Relaxed structures: ScGaAl2N4

Biaxial strain was applied to ScGaAl2N4 in the (0001) plane. Positive strain is tensile. The atoms and the rest of the lattice relaxed, so that the only stress is the imposed one.

ScGaAl2N4 (P3m1), relaxed in PBEsol (VASP):
{"group": "P3m1", "cell": {"a": 3.214, "c": 10.374}, "sites": [["Al", "1c", "2/3", "1/3", 0.242], ["Al", "1c", "2/3", "1/3", 0.7573], ["Ga", "1b", "1/3", "2/3", 0.9989], ["N", "1b", "1/3", "2/3", 0.2963], ["N", "1b", "1/3", "2/3", 0.8091], ["N", "1c", "2/3", "1/3", 0.0583], ["N", "1c", "2/3", "1/3", 0.5758], ["Sc", "1b", "1/3", "2/3", 0.5024]]}

ScGaAl2N4 (P3m1), -1.5% biaxial strain in the (0001) plane, relaxed in PBEsol (VASP):
{"group": "P3m1", "cell": {"a": 3.166, "c": 10.484}, "sites": [["Al", "1c", "2/3", "1/3", 0.2407], ["Al", "1c", "2/3", "1/3", 0.7569], ["Ga", "1b", "1/3", "2/3", 0.9979], ["N", "1b", "1/3", "2/3", 0.2968], ["N", "1b", "1/3", "2/3", 0.8105], ["N", "1c", "2/3", "1/3", 0.0594], ["N", "1c", "2/3", "1/3", 0.5774], ["Sc", "1b", "1/3", "2/3", 0.5004]]}

ScGaAl2N4 (P3m1), -0.75% biaxial strain in the (0001) plane, relaxed in PBEsol (VASP):
{"group": "P3m1", "cell": {"a": 3.19, "c": 10.43}, "sites": [["Al", "1c", "2/3", "1/3", 0.2413], ["Al", "1c", "2/3", "1/3", 0.7571], ["Ga", "1b", "1/3", "2/3", 0.9984], ["N", "1b", "1/3", "2/3", 0.2965], ["N", "1b", "1/3", "2/3", 0.8098], ["N", "1c", "2/3", "1/3", 0.0588], ["N", "1c", "2/3", "1/3", 0.5766], ["Sc", "1b", "1/3", "2/3", 0.5014]]}

ScGaAl2N4 (P3m1), +0.75% biaxial strain in the (0001) plane, relaxed in PBEsol (VASP):
{"group": "P3m1", "cell": {"a": 3.238, "c": 10.316}, "sites": [["Al", "1c", "2/3", "1/3", 0.2426], ["Al", "1c", "2/3", "1/3", 0.7575], ["Ga", "1b", "1/3", "2/3", 0.9994], ["N", "1b", "1/3", "2/3", 0.2961], ["N", "1b", "1/3", "2/3", 0.8083], ["N", "1c", "2/3", "1/3", 0.0578], ["N", "1c", "2/3", "1/3", 0.5749], ["Sc", "1b", "1/3", "2/3", 0.5034]]}

ScGaAl2N4 (P3m1), +1.5% biaxial strain in the (0001) plane, relaxed in PBEsol (VASP):
{"group": "P3m1", "cell": {"a": 3.262, "c": 10.254}, "sites": [["Al", "1c", "2/3", "1/3", 0.2433], ["Al", "1c", "2/3", "1/3", 0.7577], ["Ga", "1b", "1/3", "2/3", 0.9999], ["N", "1b", "1/3", "2/3", 0.2959], ["N", "1b", "1/3", "2/3", 0.8075], ["N", "1c", "2/3", "1/3", 0.0572], ["N", "1c", "2/3", "1/3", 0.574], ["Sc", "1b", "1/3", "2/3", 0.5045]]}

ScGaAl2N4 (P3m1), +1.5% biaxial strain in the (0001) plane, other dimensions held, relaxed in PBEsol (VASP):
{"group": "P3m1", "cell": {"a": 3.262, "c": 10.371}, "sites": [["Al", "1c", "2/3", "1/3", 0.2426], ["Al", "1c", "2/3", "1/3", 0.7573], ["Ga", "1b", "1/3", "2/3", 0.9993], ["N", "1b", "1/3", "2/3", 0.2963], ["N", "1b", "1/3", "2/3", 0.8082], ["N", "1c", "2/3", "1/3", 0.0578], ["N", "1c", "2/3", "1/3", 0.5747], ["Sc", "1b", "1/3", "2/3", 0.5038]]}
